Monoclinic AgH4YO4 from first principles

AgH4YO4 was modelled from CuH4BiO4 (P2/m; itself made from H2NiO2 by substitution) by replacing Cu by Ag, then replacing Bi by Y.

PBE+D3(BJ): plane-wave DFT (VASP), gave the structure
PBE0@PBE: hybrid DFT (GPAW), at the PBE+D3(BJ) geometry
MACE-MPA-0+D3(BJ): machine-learned potential, relaxed for itself

Computing times, on virtual CPUs of a shared server
Method | k-points | One run
PBE+D3(BJ) (VASP) | 6×7×4 | not given
PBE0@PBE (GPAW) | 3×4×2 | 1.7 min on 2 CPUs
MACE-MPA-0+D3(BJ) | n/a | under 1 s on 1 CPU
One run is the wall time to compute the 10-atom cell from scratch, at fixed geometry with those k-points, plus any analysis of its bands, orbitals and charges, which differs between methods.

A machine-learned potential finds that this structure, once disturbed, distorts and gains at least 20 meV per atom.

Property | Method and value
Band gap (eV) | PBE+D3(BJ) gives 1.62, PBE0@PBE gives 4.17
Formation energy (eV/atom) | PBE+D3(BJ) gives −1.487, MACE-MPA-0+D3(BJ) gives −1.623
Volume per atom (Å³) | PBE+D3(BJ) gives 10.61, MACE-MPA-0+D3(BJ) gives 10.63
Harmonic-mean electron mass (m_e) | PBE+D3(BJ) gives 0.428

In PBE+D3(BJ) the gap is indirect; the valence edge is mainly Ag d and O p; the conduction edge is mainly Ag s and O s.

At 0 K, MACE-MPA-0+D3(BJ) finds it unstable, with imaginary vibration at the zone centre (down to 96i cm⁻¹).

The crystal is monoclinic (P2/m). Its primitive cell in fractional coordinates:
a, b, c = 4.72, 3.598, 6.247 Å; α, β, γ = 90°, 91.56°, 90°
H 0.4501 0 0.6632
H 0.5459 0.5 0.8379
H 0.4541 0.5 0.1621
H 0.5499 0 0.3368
O 0.2453 0 0.6355
O 0.7409 0.5 0.7928
O 0.2591 0.5 0.2072
O 0.7547 0 0.3645
Ag 0 0 0
Y 0 0.5 0.5

Y has 6 O at 2.23 to 2.29 Å; Ag has 6 O at 2.51 to 2.58 Å.